Relaxed structures: PdTeSe

Films of PdTeSe with (11-20) faces were cut to different thicknesses. Each has the bulk's composition, and bare surfaces. The in-plane lattice was held at the bulk's, and all atoms relaxed.

PdTeSe (P3m1), relaxed in PBEsol (GPAW):
{"group": "P3m1", "cell": {"a": 3.897, "c": 4.856}, "sites": [["Pd", "1a", 0, 0, 0.99], ["Se", "1b", "1/3", "2/3", 0.7325], ["Te", "1c", "2/3", "1/3", 0.2775]]}

The (11-20) surface of PdTeSe (P3m1), 3.9 Å film, relaxed in PBEsol (GPAW):
6
Lattice="4.8566 0 0 0 6.7496 0 0 0 14.9494" pbc="T T F"
Se 1.448 1.688 6.06
Te 3.223 5.062 7.091
Pd 0.185 0 7.473
Pd 0.185 3.375 7.476
Te 3.223 1.687 7.858
Se 1.448 5.063 8.889

The (11-20) surface of PdTeSe (P3m1), 5.8 Å film, relaxed in PBEsol (GPAW):
9
Lattice="4.8566 0 0 0 6.7496 0 0 0 16.8988" pbc="T T F"
Te 3.501 5.49 6.605
Se 1.28 1.252 6.657
Pd 0.063 3.363 6.666
Pd 0.023 0.012 8.449
Te 3.351 2.165 8.449
Se 1.508 4.612 8.449
Se 1.28 1.252 10.242
Pd 0.063 3.363 10.233
Te 3.501 5.49 10.294

The (11-20) surface of PdTeSe (P3m1), 7.8 Å film, relaxed in PBEsol (GPAW):
12
Lattice="4.8566 0 0 0 6.7496 0 0 0 18.8482" pbc="T T F"
Te 3.92 5.737 6.34
Se 0.918 0.988 6.401
Pd 0.086 3.345 6.662
Pd 0.016 0.014 8.547
Te 3.397 2.234 8.476
Se 1.377 4.557 8.516
Se 1.377 1.182 10.332
Pd 0.016 3.389 10.301
Te 3.397 5.609 10.372
Pd 0.086 6.719 12.186
Se 0.918 4.362 12.447
Te 3.92 2.363 12.508

The (11-20) surface of PdTeSe (P3m1), 9.7 Å film, relaxed in PBEsol (GPAW):
15
Lattice="4.8566 0 0 0 6.7496 0 0 0 20.7975" pbc="T T F"
Se 1.382 1.298 6.684
Te 3.437 5.417 6.675
Pd 0.063 3.346 6.844
Pd 0.036 0.016 8.407
Te 3.326 2.097 8.414
Se 1.498 4.702 8.402
Se 1.184 1.184 10.399
Pd 0.022 3.357 10.399
Te 3.594 5.578 10.399
Pd 0.036 0.016 12.391
Te 3.326 2.097 12.383
Se 1.498 4.702 12.395
Pd 0.063 3.346 13.954
Se 1.382 1.298 14.114
Te 3.437 5.417 14.123
